Relaxed structures: TiCrO4

Films of TiCrO4 with (100) faces were cut to different thicknesses. Each has the bulk's composition, and bare surfaces. Indices refer to the conventional cell of the ordered crystal (Pmn21). The in-plane lattice was held at the bulk's, and all atoms relaxed.

The (100) surface of TiCrO4 (Pmn21), 4.4 Å film, spin-polarized, relaxed in PBEsol:
18
Lattice="9.2301 0 0 0 4.7774 0 0 0 15.9103" pbc="T T F"
O 3.055 4.031 5.29
O 0.215 1.419 6.395
O 6.326 3.157 6.446
O 4.76 1.053 6.596
Ti 7.988 2.645 6.648
Cr 3.66 4.582 6.628
O 2.422 0.321 7.955
Ti 0.547 0.611 7.955
O 7.349 1.392 7.955
Cr 5.544 2.145 7.955
O 4.07 3.367 7.955
O 8.864 3.774 7.955
O 4.76 1.053 9.314
Ti 7.988 2.645 9.263
Cr 3.66 4.582 9.282
O 0.215 1.419 9.516
O 6.326 3.157 9.464
O 3.055 4.031 10.62

The (100) surface of TiCrO4 (Pmn21), 5.8 Å film, spin-polarized, relaxed in PBEsol:
24
Lattice="9.2301 0 0 0 4.7774 0 0 0 17.3654" pbc="T T F"
O 6.726 3.094 6.262
O 2.327 4.162 6.266
O 0.073 0.75 6.38
O 4.584 1.576 6.398
Ti 8.109 2.13 6.826
Cr 3.625 0.297 6.918
Ti 1.01 4.633 7.59
Cr 5.627 2.503 7.683
O 7.106 1.305 8.026
O 9.084 3.176 8.013
O 4.475 4.046 8.018
O 2.587 0.993 8.147
O 6.643 3.382 9.218
O 4.755 1.658 9.347
O 2.125 3.694 9.339
O 0.146 0.787 9.352
Cr 3.603 0.114 9.682
Ti 8.22 2.244 9.776
Cr 5.605 2.685 10.448
Ti 1.122 4.519 10.54
O 9.157 3.139 10.985
O 4.646 3.965 10.967
O 2.504 0.705 11.103
O 6.903 1.774 11.1

The (100) surface of TiCrO4 (Pmn21), 7.3 Å film, spin-polarized, relaxed in PBEsol:
30
Lattice="9.2301 0 0 0 4.7774 0 0 0 18.8205" pbc="T T F"
O 3.091 4.221 5.349
O 6.558 3.146 6.347
O 0.12 0.891 6.432
O 4.898 1.288 6.488
Cr 3.775 0.067 6.62
Ti 8.034 2.258 6.646
O 2.588 0.813 7.762
Ti 0.84 0.163 7.935
Cr 5.535 2.354 7.896
O 8.92 3.359 7.874
O 4.185 3.702 7.942
O 7.231 1.406 8.031
O 0.201 1.106 9.41
O 4.781 1.393 9.41
Ti 8.01 2.601 9.41
O 6.393 3.374 9.41
O 1.775 3.928 9.41
Cr 3.479 4.755 9.41
O 7.231 1.406 10.789
Ti 0.84 0.163 10.886
Cr 5.535 2.354 10.924
O 8.92 3.359 10.946
O 4.185 3.702 10.879
O 2.588 0.813 11.059
Cr 3.775 0.067 12.2
Ti 8.034 2.258 12.175
O 4.898 1.288 12.332
O 0.12 0.891 12.389
O 6.558 3.146 12.474
O 3.091 4.221 13.472

The (100) surface of TiCrO4 (Pmn21), 8.7 Å film, spin-polarized, relaxed in PBEsol:
36
Lattice="9.2301 0 0 0 4.7774 0 0 0 20.2757" pbc="T T F"
O 2.363 4.246 6.155
O 0.047 0.745 6.334
O 6.667 3.144 6.336
O 4.629 1.543 6.394
Ti 8.095 2.172 6.734
Cr 3.62 0.311 6.872
Ti 0.969 4.681 7.593
Cr 5.631 2.508 7.809
O 9.141 3.157 7.869
O 7.154 1.308 7.986
O 4.446 4.036 7.989
O 2.591 1.043 8.074
O 0.212 0.726 9.28
O 6.621 3.298 9.31
O 2.114 3.752 9.35
O 4.784 1.645 9.366
Cr 3.63 0.199 9.558
Ti 8.108 2.094 9.654
Ti 1.122 4.483 10.622
Cr 5.6 2.588 10.718
O 7.116 1.364 10.926
O 4.446 4.034 10.909
O 2.609 0.909 10.966
O 9.018 3.114 10.995
O 6.639 3.432 12.202
O 4.784 1.647 12.287
O 2.076 3.696 12.289
O 0.089 0.769 12.407
Cr 3.6 0.12 12.467
Ti 8.261 2.293 12.683
Cr 5.61 2.7 13.404
Ti 1.135 4.561 13.542
O 2.563 0.755 13.939
O 9.183 3.133 13.941
O 4.602 3.932 13.882
O 6.867 1.857 14.12
